Relaxed structures: Ta3Nb5N8

In Ta3Nb5N8, every N atom was replaced by C or P. Each began in the structure of Ta3Nb5N8, and the atoms and the lattice relaxed within its symmetry.

Ta3Nb5C8 (P3m1), relaxed in PBEsol (VASP):
{"group": "P3m1", "cell": {"a": 3.026, "c": 22.866}, "sites": [["C", "1c", "2/3", "1/3", 0], ["C", "1c", "2/3", "1/3", 0.1248], ["C", "1c", "2/3", "1/3", 0.25], ["C", "1c", "2/3", "1/3", 0.375], ["C", "1c", "2/3", "1/3", 0.5], ["C", "1c", "2/3", "1/3", 0.6252], ["C", "1c", "2/3", "1/3", 0.7497], ["C", "1c", "2/3", "1/3", 0.8752], ["Nb", "1a", 0, 0, 0.1876], ["Nb", "1a", 0, 0, 0.3125], ["Nb", "1a", 0, 0, 0.4375], ["Nb", "1a", 0, 0, 0.5624], ["Nb", "1a", 0, 0, 0.8125], ["Ta", "1a", 0, 0, 0.0626], ["Ta", "1a", 0, 0, 0.6875], ["Ta", "1a", 0, 0, 0.9374]]}

Ta3Nb5P8 (P3m1), relaxed in PBEsol (VASP):
{"group": "P3m1", "cell": {"a": 3.289, "c": 26.544}, "sites": [["Nb", "1a", 0, 0, 0.1874], ["Nb", "1a", 0, 0, 0.3124], ["Nb", "1a", 0, 0, 0.4375], ["Nb", "1a", 0, 0, 0.5626], ["Nb", "1a", 0, 0, 0.8126], ["P", "1c", "2/3", "1/3", 0.125], ["P", "1c", "2/3", "1/3", 0.2499], ["P", "1c", "2/3", "1/3", 0.375], ["P", "1c", "2/3", "1/3", 0.5], ["P", "1c", "2/3", "1/3", 0.625], ["P", "1c", "2/3", "1/3", 0.7501], ["P", "1c", "2/3", "1/3", 0.875], ["P", "1c", "2/3", "1/3", 0], ["Ta", "1a", 0, 0, 0.0624], ["Ta", "1a", 0, 0, 0.6876], ["Ta", "1a", 0, 0, 0.9375]]}

Ta3Nb5C8 (P3m1), held on the lattice of Ta3Nb5N8, relaxed in r2SCAN (VASP):
{"group": "P3m1", "cell": {"a": 2.948, "c": 23.055}, "sites": [["C", "1c", "2/3", "1/3", 0.1247], ["C", "1c", "2/3", "1/3", 0.2499], ["C", "1c", "2/3", "1/3", 0.375], ["C", "1c", "2/3", "1/3", 0.5], ["C", "1c", "2/3", "1/3", 0.6253], ["C", "1c", "2/3", "1/3", 0.7498], ["C", "1c", "2/3", "1/3", 0.8752], ["C", "1c", "2/3", "1/3", 0], ["Nb", "1a", 0, 0, 0.1875], ["Nb", "1a", 0, 0, 0.3125], ["Nb", "1a", 0, 0, 0.4375], ["Nb", "1a", 0, 0, 0.5625], ["Nb", "1a", 0, 0, 0.8125], ["Ta", "1a", 0, 0, 0.0625], ["Ta", "1a", 0, 0, 0.6876], ["Ta", "1a", 0, 0, 0.9374]]}

Ta3Nb5C8 (P3m1), held on the lattice of Ta3Nb5N8, relaxed in PBEsol (VASP):
{"group": "P3m1", "cell": {"a": 2.931, "c": 22.905}, "sites": [["C", "1c", "2/3", "1/3", 0], ["C", "1c", "2/3", "1/3", 0.125], ["C", "1c", "2/3", "1/3", 0.2501], ["C", "1c", "2/3", "1/3", 0.375], ["C", "1c", "2/3", "1/3", 0.5], ["C", "1c", "2/3", "1/3", 0.625], ["C", "1c", "2/3", "1/3", 0.7499], ["C", "1c", "2/3", "1/3", 0.875], ["Nb", "1a", 0, 0, 0.1876], ["Nb", "1a", 0, 0, 0.3125], ["Nb", "1a", 0, 0, 0.4375], ["Nb", "1a", 0, 0, 0.5624], ["Nb", "1a", 0, 0, 0.8125], ["Ta", "1a", 0, 0, 0.0626], ["Ta", "1a", 0, 0, 0.6875], ["Ta", "1a", 0, 0, 0.9374]]}
